Relaxed structures: Ta3CrAl2C2

One point defect at a time was put into Ta3CrAl2C2: Cr vacancy; Ta-on-Cr antisite; Al-on-Ta antisite (site 3 of 3). The perfect cell has 32 atoms. Its lattice was held, and the atoms relaxed.

A neutral Cr vacancy in Ta3CrAl2C2 (P3m1), 32-atom cell, relaxed in r2SCAN:
{"group": "P3m1", "cell": {"a": 6.073, "c": 13.518}, "sites": [["Al", "1a", 0, 0, 0.8342], ["Al", "1b", "1/3", "2/3", 0.3123], ["Al", "3d", 0.3233, 0.1617, 0.3114], ["Al", "3d", 0.5034, 0.0069, 0.8349], ["C", "1c", "2/3", "1/3", 0.0993], ["C", "1c", "2/3", "1/3", 0.5739], ["C", "3d", 0.1668, 0.3337, 0.5739], ["C", "3d", 0.1693, 0.3386, 0.0962], ["Cr", "3d", 0.0127, 0.5064, 0.1628], ["Ta", "1a", 0, 0, 0.4775], ["Ta", "1b", "1/3", "2/3", 0.6702], ["Ta", "1b", "1/3", "2/3", 0.9941], ["Ta", "3d", 0.0002, 0.5001, 0.4804], ["Ta", "3d", 0.3288, 0.1644, 0.0044], ["Ta", "3d", 0.333, 0.1665, 0.668]]}

A neutral Cr vacancy in Ta3CrAl2C2 (P3m1), 32-atom cell, relaxed in PBEsol:
{"group": "P3m1", "cell": {"a": 6.055, "c": 13.454}, "sites": [["Al", "1a", 0, 0, 0.8343], ["Al", "1b", "1/3", "2/3", 0.3125], ["Al", "3d", 0.3222, 0.1611, 0.3105], ["Al", "3d", 0.5028, 0.0056, 0.835], ["C", "1c", "2/3", "1/3", 0.0994], ["C", "1c", "2/3", "1/3", 0.5737], ["C", "3d", 0.1668, 0.3335, 0.5736], ["C", "3d", 0.1683, 0.3365, 0.097], ["Cr", "3d", 0.0123, 0.5062, 0.1631], ["Ta", "1a", 0, 0, 0.4777], ["Ta", "1b", "1/3", "2/3", 0.6692], ["Ta", "1b", "1/3", "2/3", 0.9954], ["Ta", "3d", 0.3291, 0.1645, 0.0049], ["Ta", "3d", 0.333, 0.1665, 0.6675], ["Ta", "3d", 0.5, 0, 0.4803]]}

A neutral Ta-on-Cr antisite in Ta3CrAl2C2 (P3m1), 32-atom cell, relaxed in r2SCAN:
{"group": "P3m1", "cell": {"a": 6.073, "c": 13.518}, "sites": [["Al", "1a", 0, 0, 0.8329], ["Al", "1b", "1/3", "2/3", 0.3144], ["Al", "3d", 0.3541, 0.177, 0.3189], ["Al", "3d", 0.5001, 0.0001, 0.8326], ["C", "1c", "2/3", "1/3", 0.0926], ["C", "1c", "2/3", "1/3", 0.5756], ["C", "3d", 0.1656, 0.3313, 0.5754], ["C", "3d", 0.169, 0.3379, 0.0901], ["Cr", "3d", 0.5015, 0.003, 0.164], ["Ta", "1a", 0, 0, 0.1741], ["Ta", "1a", 0, 0, 0.478], ["Ta", "1b", "1/3", "2/3", 0.6693], ["Ta", "1b", "1/3", "2/3", 0.9968], ["Ta", "3d", 0.001, 0.5005, 0.4833], ["Ta", "3d", 0.333, 0.1665, 0.6692], ["Ta", "3d", 0.3348, 0.1674, 0.9962]]}

A neutral Ta-on-Cr antisite in Ta3CrAl2C2 (P3m1), 32-atom cell, relaxed in PBEsol:
{"group": "P3m1", "cell": {"a": 6.055, "c": 13.454}, "sites": [["Al", "1a", 0, 0, 0.8329], ["Al", "1b", "1/3", "2/3", 0.3142], ["Al", "3d", 0.3531, 0.1766, 0.3188], ["Al", "3d", 0.5002, 0.0005, 0.8325], ["C", "1c", "2/3", "1/3", 0.0925], ["C", "1c", "2/3", "1/3", 0.5757], ["C", "3d", 0.1656, 0.3312, 0.5754], ["C", "3d", 0.1695, 0.339, 0.0903], ["Cr", "3d", 0.5014, 0.0029, 0.1636], ["Ta", "1a", 0, 0, 0.1738], ["Ta", "1a", 0, 0, 0.4785], ["Ta", "1b", "1/3", "2/3", 0.6689], ["Ta", "1b", "1/3", "2/3", 0.9966], ["Ta", "3d", 0.001, 0.5005, 0.4836], ["Ta", "3d", 0.333, 0.1665, 0.6688], ["Ta", "3d", 0.3346, 0.1673, 0.9968]]}

A neutral Al-on-Ta antisite (site 3 of 3) in Ta3CrAl2C2 (P3m1), 32-atom cell, relaxed in r2SCAN:
{"group": "P3m1", "cell": {"a": 6.073, "c": 13.518}, "sites": [["Al", "1a", 0, 0, 0.4835], ["Al", "1a", 0, 0, 0.8337], ["Al", "1b", "1/3", "2/3", 0.3151], ["Al", "3d", 0.328, 0.164, 0.3132], ["Al", "3d", 0.5011, 0.0023, 0.8336], ["C", "1c", "2/3", "1/3", 0.0955], ["C", "1c", "2/3", "1/3", 0.5735], ["C", "3d", 0.1652, 0.3305, 0.5728], ["C", "3d", 0.1667, 0.3334, 0.0953], ["Cr", "1a", 0, 0, 0.1651], ["Cr", "3d", 0.0007, 0.5003, 0.1647], ["Ta", "1b", "1/3", "2/3", 0.6703], ["Ta", "1b", "1/3", "2/3", 0.9996], ["Ta", "3d", 0.005, 0.5025, 0.4821], ["Ta", "3d", 0.333, 0.1665, 0.6673], ["Ta", "3d", 0.3334, 0.1667, 0.9998]]}

A neutral Al-on-Ta antisite (site 3 of 3) in Ta3CrAl2C2 (P3m1), 32-atom cell, relaxed in PBEsol:
{"group": "P3m1", "cell": {"a": 6.055, "c": 13.454}, "sites": [["Al", "1a", 0, 0, 0.4832], ["Al", "1a", 0, 0, 0.8338], ["Al", "1b", "1/3", "2/3", 0.3148], ["Al", "3d", 0.3295, 0.1647, 0.3127], ["Al", "3d", 0.5009, 0.0019, 0.8337], ["C", "1c", "2/3", "1/3", 0.0955], ["C", "1c", "2/3", "1/3", 0.5736], ["C", "3d", 0.1651, 0.3302, 0.573], ["C", "3d", 0.1666, 0.3333, 0.0953], ["Cr", "1a", 0, 0, 0.1649], ["Cr", "3d", 0.0008, 0.5004, 0.1645], ["Ta", "1b", "1/3", "2/3", 0.0001], ["Ta", "1b", "1/3", "2/3", 0.6696], ["Ta", "3d", 0.0047, 0.5024, 0.4826], ["Ta", "3d", 0.333, 0.1665, 0.6671], ["Ta", "3d", 0.3335, 0.1667, 0.0003]]}
